Relaxed structures from a DFT study of interstitial Co in MoS2 (P63/mmc)

They can include metastable forms and reference structures, such as a clean host or a free molecule. Learned potentials proposed many of the starting structures, and made any amorphous part.

A periodic cell (CoMo18S36, charge -1), relaxed in DD-RSH-CAM:
55
Lattice="9.5196 0 0 4.7598 8.2442 0 0 0 12.4361" pbc="T T T"
Co 3.161 1.823 0.562
S 1.536 0.891 1.506
S 4.803 0.902 1.508
S 3.181 3.707 1.505
S 7.932 0.923 1.582
S 6.348 3.667 1.577
S 9.518 3.668 1.574
S 4.761 6.41 1.581
S 7.934 6.41 1.573
S 11.11 6.414 1.583
Mo 3.167 1.827 3.083
Mo 6.347 1.841 3.117
Mo 9.508 1.841 3.117
Mo 4.767 4.575 3.116
Mo 7.93 4.578 3.11
Mo 11.094 4.573 3.112
Mo 6.349 7.313 3.115
Mo 9.508 7.319 3.112
Mo 12.691 7.326 3.109
S 1.601 0.925 4.626
S 4.742 0.925 4.626
S 3.172 3.644 4.626
S 6.349 3.667 4.649
S 9.518 3.667 4.646
S 4.759 6.413 4.648
S 7.933 6.411 4.645
S 11.107 6.413 4.643
S 7.932 0.915 4.65
S 3.174 1.833 7.811
S 6.347 1.834 7.796
S 9.518 1.834 7.795
S 4.763 4.579 7.797
S 7.935 4.58 7.801
S 11.105 4.58 7.797
S 6.347 7.325 7.794
S 9.52 7.326 7.796
S 12.694 7.328 7.798
Mo 1.585 0.915 9.331
Mo 4.768 0.915 9.333
Mo 7.937 0.922 9.332
Mo 3.176 3.673 9.335
Mo 6.35 3.666 9.332
Mo 9.526 3.665 9.333
Mo 4.767 6.414 9.331
Mo 7.937 6.418 9.332
Mo 11.109 6.415 9.328
S 3.168 1.83 10.906
S 6.344 1.829 10.865
S 9.523 1.827 10.866
S 4.759 4.579 10.865
S 7.935 4.58 10.866
S 11.109 4.582 10.865
S 6.346 7.331 10.866
S 9.523 7.328 10.865
S 12.694 7.328 10.863
